Relaxed structures: Mg2Pt9Ru

In Mg2Pt9Ru, every Ru atom was replaced by Pd or Au. Each began in the structure of Mg2Pt9Ru, and the atoms and the lattice relaxed within its symmetry.

Mg2Pt9Ru (P4/mmm), relaxed in rev-vdW-DF2 (VASP):
{"group": "P4/mmm", "cell": {"a": 3.923, "c": 11.828}, "sites": [["Mg", "2g", 0, 0, 0.3357], ["Pt", "1c", 0.5, 0.5, 0], ["Pt", "2e", 0, 0.5, 0.5], ["Pt", "2h", 0.5, 0.5, 0.3328], ["Pt", "4i", 0, 0.5, 0.1634], ["Ru", "1a", 0, 0, 0]]}

Mg2Pt9Ru (P4/mmm), relaxed in MS-B86bl (VASP):
{"group": "P4/mmm", "cell": {"a": 3.894, "c": 11.722}, "sites": [["Mg", "2g", 0, 0, 0.3355], ["Pt", "1c", 0.5, 0.5, 0], ["Pt", "2e", 0, 0.5, 0.5], ["Pt", "2h", 0.5, 0.5, 0.3327], ["Pt", "4i", 0, 0.5, 0.163], ["Ru", "1a", 0, 0, 0]]}

Mg2Pt9Ru (P4/mmm), relaxed in r2SCAN+SOC (our DFT code):
{"group": "P4/mmm", "cell": {"a": 3.912, "c": 11.794}, "sites": [["Mg", "2g", 0, 0, 0.3359], ["Pt", "1c", 0.5, 0.5, 0], ["Pt", "2e", 0, 0.5, 0.5], ["Pt", "2h", 0.5, 0.5, 0.3328], ["Pt", "4i", 0, 0.5, 0.1635], ["Ru", "1a", 0, 0, 0]]}

Mg2Pt9Pd (P4/mmm), relaxed in PBEsol (our DFT code):
{"group": "P4/mmm", "cell": {"a": 3.902, "c": 11.752}, "sites": [["Mg", "2g", 0, 0, 0.3338], ["Pd", "1a", 0, 0, 0], ["Pt", "1c", 0.5, 0.5, 0], ["Pt", "2e", 0, 0.5, 0.5], ["Pt", "2h", 0.5, 0.5, 0.3337], ["Pt", "4i", 0, 0.5, 0.1677]]}

Mg2Pt9Pd (P4/mmm), relaxed in rev-vdW-DF2 (VASP):
{"group": "P4/mmm", "cell": {"a": 3.932, "c": 11.837}, "sites": [["Mg", "2g", 0, 0, 0.3338], ["Pd", "1a", 0, 0, 0], ["Pt", "1c", 0.5, 0.5, 0], ["Pt", "2e", 0, 0.5, 0.5], ["Pt", "2h", 0.5, 0.5, 0.3339], ["Pt", "4i", 0, 0.5, 0.1681]]}

Mg2Pt9Pd (P4/mmm), relaxed in HSE06 (our DFT code):
{"group": "P4/mmm", "cell": {"a": 3.912, "c": 11.778}, "sites": [["Mg", "2g", 0, 0, 0.3336], ["Pd", "1a", 0, 0, 0], ["Pt", "1c", 0.5, 0.5, 0], ["Pt", "2e", 0, 0.5, 0.5], ["Pt", "2h", 0.5, 0.5, 0.3342], ["Pt", "4i", 0, 0.5, 0.1684]]}

Mg2Pt9Au (P4/mmm), relaxed in PBEsol (our DFT code):
{"group": "P4/mmm", "cell": {"a": 3.911, "c": 11.867}, "sites": [["Au", "1a", 0, 0, 0], ["Mg", "2g", 0, 0, 0.3348], ["Pt", "1c", 0.5, 0.5, 0], ["Pt", "2e", 0, 0.5, 0.5], ["Pt", "2h", 0.5, 0.5, 0.336], ["Pt", "4i", 0, 0.5, 0.1713]]}

Mg2Pt9Au (P4/mmm), relaxed in rev-vdW-DF2 (VASP):
{"group": "P4/mmm", "cell": {"a": 3.94, "c": 11.96}, "sites": [["Au", "1a", 0, 0, 0], ["Mg", "2g", 0, 0, 0.3348], ["Pt", "1c", 0.5, 0.5, 0], ["Pt", "2e", 0, 0.5, 0.5], ["Pt", "2h", 0.5, 0.5, 0.3362], ["Pt", "4i", 0, 0.5, 0.1718]]}

Mg2Pt9Au (P4/mmm), relaxed in MS-B86bl (VASP):
{"group": "P4/mmm", "cell": {"a": 3.904, "c": 11.874}, "sites": [["Au", "1a", 0, 0, 0], ["Mg", "2g", 0, 0, 0.3349], ["Pt", "1c", 0.5, 0.5, 0], ["Pt", "2e", 0, 0.5, 0.5], ["Pt", "2h", 0.5, 0.5, 0.336], ["Pt", "4i", 0, 0.5, 0.1711]]}

Mg2Pt9Au (P4/mmm), relaxed in r2SCAN+SOC (our DFT code):
{"group": "P4/mmm", "cell": {"a": 3.928, "c": 11.93}, "sites": [["Au", "1a", 0, 0, 0], ["Mg", "2g", 0, 0, 0.3353], ["Pt", "1c", 0.5, 0.5, 0], ["Pt", "2e", 0, 0.5, 0.5], ["Pt", "2h", 0.5, 0.5, 0.3363], ["Pt", "4i", 0, 0.5, 0.172]]}

Mg2Pt9Au (P4/mmm), relaxed in HSE06 (our DFT code):
{"group": "P4/mmm", "cell": {"a": 3.921, "c": 11.91}, "sites": [["Au", "1a", 0, 0, 0], ["Mg", "2g", 0, 0, 0.3345], ["Pt", "1c", 0.5, 0.5, 0], ["Pt", "2e", 0, 0.5, 0.5], ["Pt", "2h", 0.5, 0.5, 0.3368], ["Pt", "4i", 0, 0.5, 0.1722]]}
